Hf2NbVN4 (P-1)

Hf2NbVN4 was derived from Hf2NbVN4 (Cm; itself made from NbN by substitution) by rearranging the V and Nb atoms into a pattern of space group P-1.

We optimised the atoms and lattice with plane-wave r2SCAN in our DFT code, keeping the symmetry. We then ran the hybrid HSE06 (our DFT code) and PBEsol+SOC (our DFT code) on the result. For comparison we relaxed it with PBEsol (VASP).

Computing times, on virtual CPUs of a shared Intel Xeon server
Method | k-points | One run
r2SCAN (our DFT code) | 6×6×6 | 65 s on 12 CPUs
r2SCAN (GPAW) | 6×6×6 | not given
PBEsol (VASP) | 6×6×6 | not given
PBEsol+SOC (our DFT code) | 6×6×6 | 5.4 min on 6 CPUs
mBEEF (VASP) | 6×6×6 | not given
r2SCAN+SOC (our DFT code) | 6×6×6 | 9.3 min on 8 CPUs
HSE06 (our DFT code) | 6×6×6 | 18 min on 16 CPUs
HSEsol (our DFT code) | 6×6×6 | 18 min on 16 CPUs
PBEsol+DMFT (w2dynamics) | 6×6×6 | not given
One run is the wall time to compute the 16-atom cell from scratch, at fixed geometry with those k-points, plus any analysis of its bands, orbitals and charges, which differs between methods. DMFT's k-points and times are for primitive cells, which can have fewer atoms, and one run covers its bands and all the iterations of its loop.

HSE06 tends to make a metal's bands too wide and its moments too large, so a GGA is often nearer to measurement. The density of states is a broadened average over interpolated bands, and can be 20% or more from the value at the Fermi level itself.

data_Hf2NbVN4
_symmetry_space_group_name_H-M 'P-1'
_symmetry_Int_Tables_number 2
_cell_length_a 5.388
_cell_length_b 6.24
_cell_length_c 6.34
_cell_angle_alpha 119.44
_cell_angle_beta 90.7
_cell_angle_gamma 107
loop_
_atom_site_label
_atom_site_fract_x
_atom_site_fract_y
_atom_site_fract_z
N1 0.5 0.5 0
N2 0.5 0 0
N3 0.5 0.5 0.5
N4 0.5 0 0.5
N5 0.0013 0.5096 0.2689
N6 0.0011 0.0042 0.2543
V1 0.1907 0.2352 0.1102
Nb1 0.2172 0.7284 0.1099
Hf1 0.74 0.2393 0.3555
Hf2 0.2626 0.2609 0.6352

Property | r2SCAN | HSE06 | PBEsol | PBEsol+SOC
Formation energy (eV/atom) | −1.557 | n/a | −1.610 | n/a
Volume per atom (Å³) | 10.90 | n/a | 10.61 | n/a
Density of states within 0.4 eV of E_F (states/eV per atom) | 0.22 | 0.11 | 0.28 | 0.27

It has no band gap in r2SCAN. It has none in HSE06 or HSEsol either. Dynamical mean-field theory (PBEsol+DMFT in w2dynamics; U = 3.1 eV and J = 0.48 eV on Nb d; U = 5.8 eV and J = 0.64 eV on V d; a static U of 6 eV on N p) describes the paramagnet at 600 K. Such results depend on U and J, and some true Mott insulators stay metals. The paramagnet is a Fermi liquid. It has a mass enhancement of 1.4 and no large unscreened d moment.

At 0 K, the machine-learned potential PET-MAD-S 1.6 finds no imaginary vibration in a supercell of 32 atoms.